Relaxed structures: Li3ClI2

In Li3ClI2, one I atom in 10 was replaced by Se, Br or Te. All runs used one cell of 30 atoms, in which the atoms and the lattice relaxed.

Li3ClI2 (Imm2), relaxed in PBE0:
{"group": "Imm2", "cell": {"a": 4.323, "b": 13.033, "c": 6.017}, "sites": [["Cl", "2b", 0, 0.5, 0.3021], ["I", "4d", 0, 0.1629, 0.297], ["Li", "2a", 0, 0, 0.9992], ["Li", "4d", 0, 0.3506, 0.0769]]}

Se substituting for I in Li3ClI2 (Imm2), 1 in 10, spin-polarized, relaxed in HSE06:
30
Lattice="6.2614 -6.4718 3.0673 -6.2685 -6.486 -3.083 8.3558 -0.0028 -6.1541" pbc="T T T"
Cl 4.149 -6.453 -7.993
Li 4.193 -8.418 -6.698
Li 4.034 -4.559 -6.576
I 2.126 -8.586 -4.923
I 6.259 -8.611 -4.93
I 10.431 -8.644 -4.9
I 1.798 -4.36 -4.875
I 6.193 -4.373 -4.877
I 10.51 -4.383 -4.92
Li 2.39 -11.023 -3.646
Li 5.971 -11.02 -3.627
Li 2.07 -1.93 -3.512
Li 6.255 -1.935 -3.548
Li 10.451 -6.532 -3.168
Li -2.104 -6.333 -3.16
Li 2.079 -6.485 -3.073
Li 6.273 -6.501 -3.098
I 0.271 -10.846 -1.867
Cl 8.406 -6.492 -1.87
Cl 12.491 -6.469 -1.869
Cl -0.013 -6.474 -1.836
Cl 4.193 -6.492 -1.841
I -0.027 -2.1 -1.773
I 4.182 -2.098 -1.786
Se 4.18 -10.798 -1.682
Li 4.177 -8.527 -0.538
Li 0.011 -8.426 -0.511
Li 4.306 -4.551 -0.476
Li -0.02 -4.542 -0.459
Li -0.008 -12.929 -0.027

Se substituting for I in Li3ClI2 (Imm2), 1 in 10, spin-polarized, relaxed in PBEsol:
30
Lattice="6.1132 -6.4059 3.0622 -6.1198 -6.4188 -3.0757 8.1618 -0.002 -6.1498" pbc="T T T"
Cl 4.06 -6.378 -7.978
Li 4.107 -8.332 -6.708
Li 3.882 -4.519 -6.554
I 10.196 -8.575 -4.881
I 2.079 -8.478 -4.921
I 6.128 -8.532 -4.925
I 6.015 -4.328 -4.854
I 10.293 -4.345 -4.912
I 1.663 -4.298 -4.828
Li 2.419 -10.897 -3.676
Li 5.761 -10.909 -3.632
Li 6.095 -1.905 -3.553
Li 2.018 -1.886 -3.493
Li 10.208 -6.476 -3.182
Li -2.06 -6.236 -3.179
Li 6.13 -6.451 -3.104
Li 2.028 -6.42 -3.062
Cl 8.21 -6.428 -1.88
Cl 12.201 -6.401 -1.878
I 0.373 -10.729 -1.844
Cl -0.023 -6.402 -1.83
Cl 4.1 -6.432 -1.833
I 4.085 -2.089 -1.751
Se 4.073 -10.693 -1.718
I -0.043 -2.071 -1.747
Li 4.077 -8.47 -0.571
Li 0.024 -8.332 -0.518
Li -0.031 -4.493 -0.454
Li 4.263 -4.517 -0.473
Li -0.006 -12.789 -0.021

Se substituting for I in Li3ClI2 (Imm2), 1 in 10, spin-polarized, relaxed in r2SCAN:
30
Lattice="6.2592 -6.4801 3.0638 -6.2654 -6.4933 -3.079 8.3533 -0.0032 -6.1487" pbc="T T T"
Cl 4.153 -6.459 -7.987
Li 4.197 -8.432 -6.703
Li 4.024 -4.567 -6.568
I 10.428 -8.657 -4.892
I 2.129 -8.587 -4.924
I 6.262 -8.623 -4.928
I 1.785 -4.363 -4.86
I 6.184 -4.384 -4.865
I 10.513 -4.398 -4.917
Li 2.416 -11.029 -3.649
Li 5.95 -11.032 -3.619
Li 2.067 -1.927 -3.504
Li 6.251 -1.937 -3.549
Li 10.449 -6.544 -3.163
Li -2.104 -6.327 -3.16
Li 2.079 -6.495 -3.063
Li 6.275 -6.519 -3.09
I 0.289 -10.862 -1.865
Cl 8.405 -6.501 -1.87
Cl 12.487 -6.476 -1.868
Cl -0.016 -6.481 -1.836
Cl 4.193 -6.505 -1.839
I -0.034 -2.098 -1.763
I 4.181 -2.096 -1.776
Se 4.176 -10.81 -1.693
Li 4.173 -8.547 -0.547
Li 0.013 -8.437 -0.516
Li 4.315 -4.558 -0.482
Li -0.025 -4.547 -0.459
Li -0.01 -12.94 -0.018

Se substituting for I in Li3ClI2 (Imm2), 1 in 10, spin-polarized, relaxed in PBE0:
30
Lattice="6.2602 -6.4685 3.0659 -6.2672 -6.4821 -3.0803 8.3543 -0.0022 -6.1505" pbc="T T T"
Cl 4.149 -6.449 -7.988
Li 4.192 -8.412 -6.693
Li 4.033 -4.556 -6.571
I 2.126 -8.58 -4.919
I 6.259 -8.604 -4.927
I 10.429 -8.639 -4.898
I 1.798 -4.359 -4.874
I 6.193 -4.37 -4.873
I 10.508 -4.38 -4.916
Li 2.39 -11.017 -3.644
Li 5.969 -11.013 -3.625
Li 2.071 -1.93 -3.512
Li 6.254 -1.932 -3.546
Li 10.449 -6.528 -3.165
Li -2.104 -6.33 -3.153
Li 2.078 -6.48 -3.07
Li 6.272 -6.497 -3.093
I 0.271 -10.841 -1.866
Cl 8.404 -6.489 -1.869
Cl 12.489 -6.466 -1.869
Cl -0.013 -6.47 -1.835
Cl 4.192 -6.488 -1.84
I -0.027 -2.099 -1.772
I 4.181 -2.095 -1.784
Se 4.18 -10.794 -1.678
Li 4.176 -8.521 -0.537
Li 0.011 -8.422 -0.511
Li -0.02 -4.54 -0.459
Li 4.306 -4.548 -0.475
Li -0.008 -12.921 -0.025

Br substituting for I in Li3ClI2 (Imm2), 1 in 10, relaxed in HSE06:
30
Lattice="6.4506 -6.4746 2.9939 -6.4511 -6.4753 -2.9945 8.6009 0 -5.9879" pbc="T T T"
Cl 4.301 -6.449 -7.828
Li 4.326 -8.388 -6.46
Li 4.266 -4.53 -6.448
I 10.759 -8.602 -4.831
I 2.108 -4.37 -4.761
I 6.433 -4.363 -4.766
I 10.765 -4.36 -4.783
I 2.184 -8.607 -4.75
I 6.444 -8.604 -4.73
Li 2.298 -11.021 -3.355
Li 2.154 -1.935 -3.443
Li 6.464 -1.941 -3.427
Li 6.314 -11.022 -3.345
Li -2.163 -6.328 -3.089
Li 2.147 -6.482 -2.972
Li 6.48 -6.464 -2.959
Li 10.77 -6.497 -3.016
Li 15.021 -6.464 -2.987
Br 4.302 -10.852 -1.792
I 0.04 -10.842 -1.795
Cl 4.309 -6.515 -1.81
Cl 8.652 -6.457 -1.783
Cl 12.878 -6.461 -1.772
Cl -0.036 -6.449 -1.832
I -0.036 -2.115 -1.807
I 4.302 -2.074 -1.762
Li 4.299 -8.566 -0.581
Li -0.04 -8.403 -0.478
Li 4.324 -4.556 -0.47
Li -0.005 -4.529 -0.456

Br substituting for I in Li3ClI2 (Imm2), 1 in 10, relaxed in PBEsol:
30
Lattice="6.3907 -6.421 2.9548 -6.3916 -6.4219 -2.9549 8.5213 0.0006 -5.9091" pbc="T T T"
Cl 4.261 -6.395 -7.739
Li 4.29 -8.316 -6.378
Li 4.223 -4.492 -6.368
Li 8.488 -12.832 -5.89
I 10.66 -8.53 -4.767
I 2.165 -8.538 -4.682
I 6.386 -8.534 -4.657
I 2.087 -4.335 -4.694
I 6.371 -4.329 -4.702
I 10.668 -4.324 -4.713
Li 2.133 -1.918 -3.401
Li 6.405 -1.927 -3.386
Li 2.28 -10.932 -3.313
Li 6.252 -10.934 -3.303
Li 10.671 -6.448 -2.969
Li -2.145 -6.27 -3.036
Li 2.125 -6.428 -2.923
Li 6.423 -6.407 -2.907
I 0.04 -10.754 -1.768
Br 4.262 -10.764 -1.762
Cl 4.269 -6.461 -1.797
Cl -0.038 -6.395 -1.821
Cl 8.572 -6.402 -1.77
Cl 12.759 -6.407 -1.756
I -0.04 -2.094 -1.778
I 4.262 -2.054 -1.73
Li 4.26 -8.498 -0.586
Li -0.043 -8.332 -0.477
Li -0.003 -4.49 -0.453
Li 4.284 -4.517 -0.471

Br substituting for I in Li3ClI2 (Imm2), 1 in 10, relaxed in r2SCAN:
30
Lattice="6.4668 -6.4871 2.9825 -6.4675 -6.4876 -2.982 8.6227 0.0007 -5.9642" pbc="T T T"
Cl 4.312 -6.46 -7.801
Li 4.339 -8.406 -6.437
Li 4.275 -4.537 -6.423
Li 8.59 -12.965 -5.947
I 10.786 -8.618 -4.813
I 10.794 -4.373 -4.765
I 2.193 -8.623 -4.727
I 6.46 -8.619 -4.706
I 2.111 -4.383 -4.741
I 6.448 -4.374 -4.745
Li 2.159 -1.941 -3.433
Li 6.483 -1.946 -3.414
Li 2.308 -11.043 -3.341
Li 6.326 -11.043 -3.332
Li -2.17 -6.332 -3.066
Li 2.151 -6.493 -2.951
Li 10.798 -6.512 -2.998
Li 6.499 -6.475 -2.937
I 0.041 -10.869 -1.788
Br 4.313 -10.873 -1.782
Cl -0.039 -6.461 -1.828
Cl 4.319 -6.525 -1.807
Cl 8.676 -6.469 -1.779
Cl 12.91 -6.473 -1.766
I -0.039 -2.117 -1.801
I 4.313 -2.066 -1.753
Li 4.309 -8.583 -0.587
Li -0.043 -8.422 -0.48
Li 4.336 -4.557 -0.476
Li -0.006 -4.536 -0.455

Br substituting for I in Li3ClI2 (Imm2), 1 in 10, relaxed in PBE0:
30
Lattice="6.4458 -6.4716 2.9935 -6.4464 -6.4723 -2.9936 8.5947 0.0003 -5.9868" pbc="T T T"
Cl 4.298 -6.446 -7.828
Li 4.323 -8.384 -6.46
Li 4.262 -4.528 -6.447
I 10.751 -8.598 -4.828
I 2.106 -4.367 -4.761
I 6.428 -4.361 -4.766
I 10.758 -4.359 -4.781
I 2.183 -8.604 -4.748
I 6.439 -8.6 -4.728
Li 2.297 -11.016 -3.353
Li 2.152 -1.933 -3.443
Li 6.459 -1.94 -3.427
Li 6.308 -11.017 -3.345
Li -2.161 -6.324 -3.086
Li 2.146 -6.477 -2.973
Li 6.475 -6.46 -2.959
Li 10.761 -6.494 -3.013
Li 15.009 -6.461 -2.984
I 0.04 -10.837 -1.793
Br 4.299 -10.846 -1.79
Cl 4.305 -6.512 -1.811
Cl 8.645 -6.454 -1.783
Cl 12.868 -6.458 -1.771
Cl -0.035 -6.447 -1.833
I -0.037 -2.115 -1.805
I 4.299 -2.072 -1.761
Li 4.296 -8.562 -0.581
Li -0.039 -8.398 -0.478
Li 4.321 -4.554 -0.471
Li -0.004 -4.528 -0.456

Te substituting for I in Li3ClI2 (Imm2), 1 in 10, spin-polarized, relaxed in HSE06:
30
Lattice="6.3053 -6.5291 3.0723 -6.3058 -6.5385 -3.0912 8.4107 -0.0086 -6.1698" pbc="T T T"
Cl 4.178 -6.539 -7.986
Li 4.199 -8.514 -6.704
Li 4.105 -4.611 -6.597
I 6.307 -8.669 -4.98
I 2.116 -8.638 -4.951
I 10.495 -8.707 -4.866
I 1.859 -4.399 -4.909
I 6.257 -4.418 -4.894
I 10.564 -4.431 -4.922
Li 2.283 -11.114 -3.754
Li 6.133 -11.116 -3.741
Li 6.288 -1.952 -3.579
Li 2.082 -1.955 -3.536
Li 10.505 -6.576 -3.155
Li 6.289 -6.57 -3.127
Li -2.102 -6.534 -3.074
Li 2.1 -6.533 -3.093
I 0.238 -10.938 -1.868
Cl 8.419 -6.571 -1.9
Cl 12.598 -6.549 -1.913
Cl 0.027 -6.555 -1.819
Cl 4.216 -6.499 -1.845
I 4.208 -2.15 -1.809
I 0.006 -2.113 -1.758
Te 4.211 -10.877 -1.667
Li 0.049 -8.508 -0.497
Li -0.015 -4.59 -0.47
Li 4.31 -4.568 -0.469
Li 4.204 -8.436 -0.435
Li 0.026 -13.049 -0.034

Te substituting for I in Li3ClI2 (Imm2), 1 in 10, spin-polarized, relaxed in PBEsol:
30
Lattice="6.1779 -6.4713 3.0567 -6.1758 -6.4772 -3.0736 8.2422 -0.0094 -6.1432" pbc="T T T"
Cl 4.099 -6.474 -7.946
Li 4.119 -8.444 -6.695
Li 3.981 -4.582 -6.547
I 6.19 -8.592 -4.963
I 2.078 -8.54 -4.927
I 6.111 -4.378 -4.85
I 10.371 -4.404 -4.899
I 1.745 -4.345 -4.858
I 10.29 -8.655 -4.827
Li 2.313 -11.003 -3.766
Li 5.95 -11.012 -3.742
Li 6.153 -1.926 -3.571
Li 2.034 -1.922 -3.509
Li 10.293 -6.531 -3.154
Li -2.059 -6.46 -3.068
Li 2.06 -6.469 -3.074
Li 6.164 -6.526 -3.118
Cl 8.251 -6.519 -1.902
Cl 12.345 -6.492 -1.919
I 0.319 -10.837 -1.848
Cl 0.024 -6.494 -1.809
Cl 4.135 -6.437 -1.835
I 4.124 -2.138 -1.777
Te 4.128 -10.775 -1.671
I -0.004 -2.091 -1.726
Li 0.065 -8.432 -0.504
Li -0.027 -4.548 -0.468
Li 4.269 -4.533 -0.462
Li 4.117 -8.365 -0.449
Li 0.029 -12.92 -0.029

Te substituting for I in Li3ClI2 (Imm2), 1 in 10, spin-polarized, relaxed in r2SCAN:
30
Lattice="6.3151 -6.5433 3.0642 -6.3149 -6.5518 -3.0826 8.424 -0.009 -6.1546" pbc="T T T"
Cl 4.187 -6.552 -7.968
Li 4.207 -8.536 -6.697
Li 4.109 -4.622 -6.581
I 6.321 -8.683 -4.973
I 2.12 -8.647 -4.942
I 1.86 -4.408 -4.893
I 6.266 -4.433 -4.877
I 10.582 -4.449 -4.909
I 10.511 -8.724 -4.848
Li 2.299 -11.131 -3.751
Li 6.134 -11.134 -3.734
Li 6.296 -1.958 -3.576
Li 2.084 -1.958 -3.525
Li 6.3 -6.59 -3.113
Li 10.519 -6.592 -3.139
Li -2.103 -6.546 -3.063
Li 2.107 -6.547 -3.08
I 0.244 -10.964 -1.863
Cl 8.43 -6.587 -1.896
Cl 12.618 -6.562 -1.91
Cl 0.029 -6.569 -1.817
Cl 4.222 -6.515 -1.84
I 4.215 -2.155 -1.8
Te 4.217 -10.902 -1.668
I 0.005 -2.112 -1.745
Li 0.052 -8.528 -0.502
Li -0.018 -4.599 -0.473
Li 4.32 -4.58 -0.47
Li 4.21 -8.457 -0.436
Li 0.024 -13.071 -0.024

Te substituting for I in Li3ClI2 (Imm2), 1 in 10, spin-polarized, relaxed in PBE0:
30
Lattice="6.3032 -6.5268 3.0698 -6.3039 -6.5362 -3.0884 8.4082 -0.0084 -6.1649" pbc="T T T"
Cl 4.177 -6.537 -7.98
Li 4.197 -8.511 -6.699
Li 4.104 -4.61 -6.591
I 6.306 -8.665 -4.976
I 10.491 -8.703 -4.861
I 2.115 -8.634 -4.946
I 1.859 -4.399 -4.906
I 6.256 -4.416 -4.889
I 10.56 -4.429 -4.918
Li 2.282 -11.11 -3.752
Li 6.131 -11.112 -3.739
Li 6.287 -1.951 -3.577
Li 2.082 -1.955 -3.535
Li 10.501 -6.573 -3.151
Li 6.287 -6.567 -3.123
Li -2.101 -6.533 -3.069
Li 2.1 -6.53 -3.089
I 0.238 -10.935 -1.866
Cl 8.416 -6.57 -1.899
Cl 12.594 -6.547 -1.913
Cl 0.027 -6.553 -1.818
Cl 4.214 -6.496 -1.844
I 0.007 -2.112 -1.756
I 4.207 -2.149 -1.807
Te 4.209 -10.873 -1.664
Li 0.048 -8.506 -0.498
Li -0.015 -4.588 -0.471
Li 4.308 -4.567 -0.468
Li 4.202 -8.431 -0.434
Li 0.026 -13.044 -0.032
